Relaxed structures: In2PAs

One point defect at a time was put into In2PAs: P-on-As antisite (site 2 of 2); In vacancy (site 4 of 4). The perfect cell has 32 atoms. Its lattice was held, and the atoms relaxed.

In2PAs (P1), relaxed in r2SCAN:
32
Lattice="5.7585 -2.1243 7.2406 7.0409 6.373 -0.0021 -8.3233 2.1243 7.2449" pbc="T T T"
In 7 6.373 0.042
In 3.242 2.124 1.861
P 5.772 6.373 2.287
In -0.601 2.124 3.58
In 6.439 4.249 3.578
P 1.916 2.125 4.057
P 8.957 4.249 4.054
P 1.916 6.373 4.057
In 2.517 0 5.378
In -4.524 2.125 5.381
In 2.517 4.249 5.378
As 5.108 0 5.86
As -1.933 2.124 5.862
As 5.108 4.249 5.86
In 5.717 2.125 7.285
In -1.324 4.249 7.287
In 5.717 6.373 7.285
As 1.281 0 7.708
As -5.76 2.124 7.711
As 8.322 2.124 7.706
As 1.281 4.248 7.708
In 1.96 2.124 9.103
In 9 4.248 9.101
In 1.96 6.373 9.103
P 4.49 2.124 9.53
P -2.551 4.249 9.532
P 4.49 6.373 9.53
In -1.884 2.124 10.822
In 5.157 4.249 10.82
P 0.634 2.125 11.299
In 1.234 4.249 12.621
As 3.825 4.249 13.102

In2PAs (P1), relaxed in PBEsol:
32
Lattice="5.7323 -2.1157 7.2077 7.01 6.3472 -0.0031 -8.2877 2.1157 7.2138" pbc="T T T"
In 6.966 6.347 0.043
In 3.229 2.115 1.854
P 5.747 6.347 2.278
In -0.597 2.116 3.562
In 6.413 4.231 3.559
P 1.908 2.116 4.038
P 8.918 4.232 4.035
P 1.908 6.348 4.038
In 2.503 0.001 5.352
In -4.507 2.116 5.355
In 2.503 4.232 5.352
As 5.085 0 5.831
As -1.925 2.116 5.834
As 5.085 4.232 5.831
In 5.688 2.116 7.254
In -1.322 4.232 7.257
In 5.688 6.347 7.254
As 1.274 -0.001 7.674
As -5.736 2.115 7.677
As 8.284 2.115 7.671
As 1.274 4.231 7.674
In 1.951 2.115 9.065
In 8.961 4.231 9.062
In 1.951 6.347 9.065
P 4.469 2.116 9.489
P -2.541 4.231 9.492
P 4.469 6.347 9.489
In -1.875 2.116 10.772
In 5.135 4.231 10.769
P 0.63 2.116 11.249
In 1.225 4.232 12.563
As 3.807 4.232 13.042

In2PAs (P1), relaxed in r2SCAN+D3(BJ):
32
Lattice="5.7318 -2.1144 7.2067 7.0082 6.3433 -0.0021 -8.2847 2.1144 7.211" pbc="T T T"
In 6.967 6.343 0.041
In 3.227 2.114 1.852
P 5.746 6.343 2.277
In -0.598 2.114 3.563
In 6.41 4.229 3.56
P 1.907 2.115 4.038
P 8.916 4.229 4.036
P 1.907 6.344 4.038
In 2.504 0 5.353
In -4.504 2.115 5.356
In 2.504 4.229 5.353
As 5.084 0 5.831
As -1.924 2.114 5.833
As 5.084 4.229 5.831
In 5.691 2.115 7.25
In -1.318 4.229 7.252
In 5.691 6.343 7.25
As 1.275 0 7.673
As -5.733 2.114 7.675
As 8.283 2.114 7.67
As 1.275 4.229 7.673
In 1.951 2.114 9.061
In 8.959 4.229 9.059
In 1.951 6.343 9.061
P 4.469 2.114 9.485
P -2.539 4.229 9.488
P 4.469 6.343 9.485
In -1.875 2.114 10.771
In 5.133 4.229 10.769
P 0.631 2.115 11.247
In 1.228 4.229 12.562
As 3.807 4.229 13.04

A neutral P-on-As antisite (site 2 of 2) in In2PAs (P1), 32-atom cell, relaxed in r2SCAN:
32
Lattice="5.7585 -2.1243 7.2406 7.0409 6.373 -0.0021 -8.3233 2.1243 7.2449" pbc="T T T"
In 0.022 0.001 0.054
In 3.223 2.079 1.827
P 5.787 6.371 2.278
In -0.608 2.12 3.586
In 6.431 4.243 3.574
P 1.917 2.111 4.044
P 8.956 4.254 4.035
P 1.913 6.384 4.066
In 2.521 -0.008 5.381
In -4.554 2.125 5.433
In 2.511 4.242 5.368
As 5.118 -0.01 5.866
As -1.949 2.124 5.867
As 5.103 4.249 5.859
In 5.718 2.124 7.282
In -1.322 4.248 7.285
In 5.718 6.374 7.286
As 1.283 0 7.713
P -5.758 2.124 7.712
As 8.325 2.117 7.708
As 1.284 4.255 7.709
In 1.959 2.127 9.116
In 9.008 4.247 9.108
In 1.945 6.418 9.067
P 4.492 2.124 9.531
P -2.566 4.241 9.523
P 4.477 6.383 9.523
In -1.881 2.129 10.823
In 5.151 4.255 10.816
P 0.635 2.123 11.32
In 1.243 4.263 12.62
As 3.839 4.259 13.11

A neutral P-on-As antisite (site 2 of 2) in In2PAs (P1), 32-atom cell, relaxed in PBEsol:
32
Lattice="5.7323 -2.1157 7.2077 7.01 6.3472 -0.0031 -8.2877 2.1157 7.2138" pbc="T T T"
In 0.022 0.001 0.057
In 3.21 2.068 1.818
P 5.762 6.345 2.269
In -0.604 2.111 3.568
In 6.403 4.225 3.555
P 1.909 2.102 4.025
P 8.916 4.236 4.014
P 1.905 6.359 4.047
In 2.497 4.225 5.341
In 2.507 -0.008 5.354
In -4.537 2.116 5.41
As 5.095 -0.011 5.838
As -1.942 2.115 5.84
As 5.08 4.232 5.831
In 5.689 2.115 7.251
In -1.319 4.23 7.256
In 5.689 6.348 7.256
As 1.276 0 7.678
P -5.734 2.115 7.678
As 8.287 2.109 7.672
As 1.277 4.237 7.675
In 1.936 6.393 9.027
In 1.951 2.118 9.079
In 8.97 4.229 9.069
P 4.472 2.115 9.49
P -2.558 4.224 9.483
P 4.456 6.357 9.483
In -1.872 2.12 10.773
In 5.129 4.238 10.765
P 0.632 2.114 11.27
In 1.235 4.247 12.561
As 3.821 4.242 13.05

A neutral P-on-As antisite (site 2 of 2) in In2PAs (P1), 32-atom cell, relaxed in r2SCAN+D3(BJ):
32
Lattice="5.7318 -2.1144 7.2067 7.0082 6.3433 -0.0021 -8.2847 2.1144 7.211" pbc="T T T"
In 0.022 0.001 0.054
In 3.209 2.069 1.818
P 5.761 6.341 2.268
In -0.605 2.11 3.569
In 6.401 4.223 3.557
P 1.908 2.101 4.026
P 8.914 4.234 4.016
P 1.904 6.354 4.047
In 2.499 4.222 5.343
In 2.509 -0.008 5.356
In -4.533 2.115 5.408
As 5.094 -0.011 5.838
As -1.94 2.114 5.839
As 5.079 4.229 5.831
In 5.691 2.114 7.248
In -1.316 4.228 7.251
In 5.692 6.344 7.252
As 1.277 0 7.677
P -5.731 2.114 7.675
As 8.286 2.108 7.672
As 1.278 4.235 7.673
In 1.936 6.388 9.025
In 1.95 2.117 9.074
In 8.967 4.227 9.066
P 4.472 2.114 9.487
P -2.555 4.221 9.479
P 4.456 6.353 9.479
In -1.872 2.119 10.772
In 5.128 4.235 10.765
P 0.633 2.113 11.267
In 1.237 4.244 12.561
As 3.821 4.24 13.048

A neutral In vacancy (site 4 of 4) in In2PAs (P1), 32-atom cell, relaxed in r2SCAN:
31
Lattice="5.7585 -2.1243 7.2406 7.0409 6.373 -0.0021 -8.3233 2.1243 7.2449" pbc="T T T"
In 6.994 6.365 0.035
In 3.237 2.126 1.866
P 5.775 6.387 2.289
In -0.627 2.207 3.534
In 6.442 4.25 3.577
P 1.911 2.134 4.07
P 8.968 4.259 4.072
P 1.907 6.35 4.059
In -4.542 2.163 5.306
In 2.474 0.019 5.46
In 2.503 4.24 5.457
As -1.943 2.107 5.845
As 5.104 0.012 5.864
As 5.135 4.258 5.878
In -1.227 0.022 7.311
In -1.276 4.214 7.29
In 5.684 2.129 7.351
As -5.752 2.102 7.685
As 8.322 2.149 7.688
As 1.316 4.03 7.827
As 1.356 0.28 7.87
In 8.993 4.353 9.072
In 1.959 6.277 9.079
P 4.298 2.119 9.471
P -2.55 4.242 9.529
P 4.493 6.362 9.528
In -1.843 2.116 10.825
In 5.131 4.17 10.759
P 0.679 2.117 11.146
In 1.223 4.181 12.554
As 3.836 4.227 13.092

A neutral In vacancy (site 4 of 4) in In2PAs (P1), 32-atom cell, relaxed in PBEsol:
31
Lattice="5.7323 -2.1157 7.2077 7.01 6.3472 -0.0031 -8.2877 2.1157 7.2138" pbc="T T T"
In 6.957 6.339 0.03
In 3.223 2.12 1.854
P 5.742 6.363 2.276
In -0.63 2.206 3.51
In 6.414 4.232 3.563
P 1.889 6.311 4.038
P 1.895 2.132 4.056
P 8.934 4.248 4.051
In -4.531 2.164 5.256
In 2.449 0.024 5.454
In 2.478 4.223 5.468
As 5.083 0.02 5.831
As -1.936 2.101 5.819
As 5.115 4.252 5.864
In -1.189 0.033 7.293
In 5.647 2.123 7.339
In -1.234 4.197 7.265
As -5.726 2.089 7.643
As 8.284 2.15 7.646
As 1.386 0.38 7.897
As 1.341 3.892 7.869
In 8.944 4.36 9.02
In 1.937 6.224 9.015
P 4.199 2.104 9.416
P -2.537 4.227 9.484
P 4.466 6.337 9.481
In 5.094 4.144 10.696
In -1.823 2.108 10.771
P 0.712 2.107 11.006
In 1.211 4.15 12.477
As 3.818 4.197 13.031

A neutral In vacancy (site 4 of 4) in In2PAs (P1), 32-atom cell, relaxed in r2SCAN+D3(BJ):
31
Lattice="5.7318 -2.1144 7.2067 7.0082 6.3433 -0.0021 -8.2847 2.1144 7.211" pbc="T T T"
In 6.96 6.334 0.032
In 3.221 2.117 1.853
P 5.747 6.357 2.278
In -0.627 2.2 3.514
In 6.413 4.23 3.563
P 1.893 6.313 4.039
P 1.9 2.128 4.051
P 8.93 4.244 4.056
In -4.525 2.155 5.268
In 2.461 0.025 5.443
In 2.491 4.219 5.446
As 5.084 0.015 5.834
As -1.936 2.097 5.816
As 5.115 4.242 5.857
In -1.21 0.028 7.283
In 5.655 2.12 7.326
In -1.262 4.192 7.258
As -5.723 2.09 7.644
As 8.285 2.144 7.647
As 1.317 3.972 7.816
As 1.364 0.316 7.856
In 8.95 4.341 9.027
In 1.947 6.239 9.031
P 4.24 2.104 9.42
P -2.539 4.223 9.485
P 4.47 6.333 9.484
In 5.098 4.143 10.703
In -1.828 2.107 10.773
P 0.693 2.108 11.055
In 1.215 4.155 12.487
As 3.819 4.202 13.031
